AuCd2InSe4 (Cm)

This crystal was modelled from CuCd2InSe4 (Cm) by replacing Cu by Au.

Structure relaxed by r2SCAN in a DFT program. Relaxed separately: the hybrid HSE06, PBEsol and the machine-learned potential PET-OMat-S.

Computing times, on virtual CPUs of a shared AMD EPYC server
Method | k-points | One run
r2SCAN | 6×4×6 | 2.8 min on 1 CPU
PBEsol | 6×4×6 | 92 s on 1 CPU
r2SCAN+D3(BJ)-ATM | 6×4×6 | 65 s on 1 CPU
HSE06 | 4×2×4 | 2 min on 2 CPUs
HISS | 4×2×4 | 1.7 min on 2 CPUs
PET-OMat-S | n/a | under 1 s on 1 CPU
One run is the wall time to compute the 8-atom cell from scratch, at fixed geometry with those k-points, plus any analysis of its bands, orbitals and charges, which differs between methods. Semilocal runs correct the energies, forces and stresses of HSE06 and HISS for a coarse k-mesh, and a single run's time leaves them out.

The HSE06 k-mesh is coarse, which can put its gap about 0.1 eV off.

data_AuCd2InSe4
_symmetry_space_group_name_H-M 'Cm'
_symmetry_Int_Tables_number 8
_cell_length_a 15.848
_cell_length_b 4.297
_cell_length_c 7.521
_cell_angle_alpha 90
_cell_angle_beta 117.68
_cell_angle_gamma 90
loop_
_atom_site_label
_atom_site_fract_x
_atom_site_fract_y
_atom_site_fract_z
Au1 0.9854 0 0.0497
Se1 0.0494 0 0.7073
Se2 0.3194 0 0.2908
Se3 0.5736 0 0.2162
Se4 0.8106 0 0.8029
Cd1 0.2395 0 0.8833
Cd2 0.7645 0 0.421
In1 0.5084 0 0.4731

Cd has 4 Se at 2.61 to 2.72 Å; In has 4 Se at 2.58 to 2.66 Å; Au has 3 Se at 2.52 to 2.55 Å.

Band gap (eV): r2SCAN gives 0.00, HSE06 gives 0.36, PBEsol gives 0.00
Formation energy (eV/atom): r2SCAN gives −0.557, HSE06 gives −0.565, PBEsol gives −0.393, PET-OMat-S gives −0.457
Volume per atom (Å³): r2SCAN gives 28.35, HSE06 gives 28.52, PBEsol gives 27.49, PET-OMat-S gives 29.43
Harmonic-mean electron mass (m_e): HSE06 gives 0.082
Highest TO phonon at Γ (cm⁻¹): r2SCAN gives 214, PBEsol gives 207, PET-OMat-S gives 197

It has no band gap in r2SCAN. The hybrid HISS in a DFT program disagrees on the band gap, giving 0.69 eV.

At 0 K, r2SCAN finds a vibration that is very soft or unstable.